HfVPd2Si4 (P4/mmm)

HfVPd2Si4 was built from TiVNi2Si4 (Pmm2; itself made from TiSi by substitution) by replacing Ni by Pd, then replacing Ti by Hf.

Method
The geometry is from r2SCAN (500 eV cutoff) under symmetry constraints. Values from the hybrid HSE06 and PBEsol follow a separate relaxation.

Computing times, on virtual CPUs of a shared AMD EPYC server
Method | k-points | One run
r2SCAN | 9×6×9 | 51 s on 1 CPU
PBEsol | 9×6×9 | 33 s on 1 CPU
HSE06 | 7×5×7 | 43 s on 4 CPUs
One run is the wall time to compute the 8-atom cell from scratch, at fixed geometry with those k-points, plus any analysis of its bands, orbitals and charges, which differs between methods.

A machine-learned potential finds that this structure, once disturbed, distorts and gains at least 28 meV per atom. HSE06 tends to make a metal's bands too wide and its moments too large, so a GGA is often nearer to measurement. The density of states is a broadened average over interpolated bands, and can be 20% or more from the value at the Fermi level itself.

Structure
data_HfVPd2Si4
_symmetry_space_group_name_H-M 'P4/mmm'
_symmetry_Int_Tables_number 123
_cell_length_a 4.161
_cell_length_b 4.161
_cell_length_c 6.604
_cell_angle_alpha 90
_cell_angle_beta 90
_cell_angle_gamma 90
loop_
_atom_site_label
_atom_site_fract_x
_atom_site_fract_y
_atom_site_fract_z
Si1 0 0.5 0.2775
Hf1 0.5 0.5 0
V1 0.5 0.5 0.5
Pd1 0 0 0.5
Pd2 0 0 0

Properties
Formation energy (eV/atom): r2SCAN gives −0.390, HSE06 gives −0.487, PBEsol gives −0.519
Volume per atom (Å³): r2SCAN gives 14.30, HSE06 gives 14.29, PBEsol gives 14.10
Bulk modulus (GPa): PBEsol gives 169
Density of states at E_F (states/eV per atom): r2SCAN gives 0.49, HSE06 gives 0.39, PBEsol gives 0.54

It has no band gap in r2SCAN, and the states at the Fermi level are mainly V d and Si p. It has none in HSE06 either.

Stability
At 0 K, r2SCAN finds no imaginary vibration at the zone centre, though HSE06 finds it unstable against strain.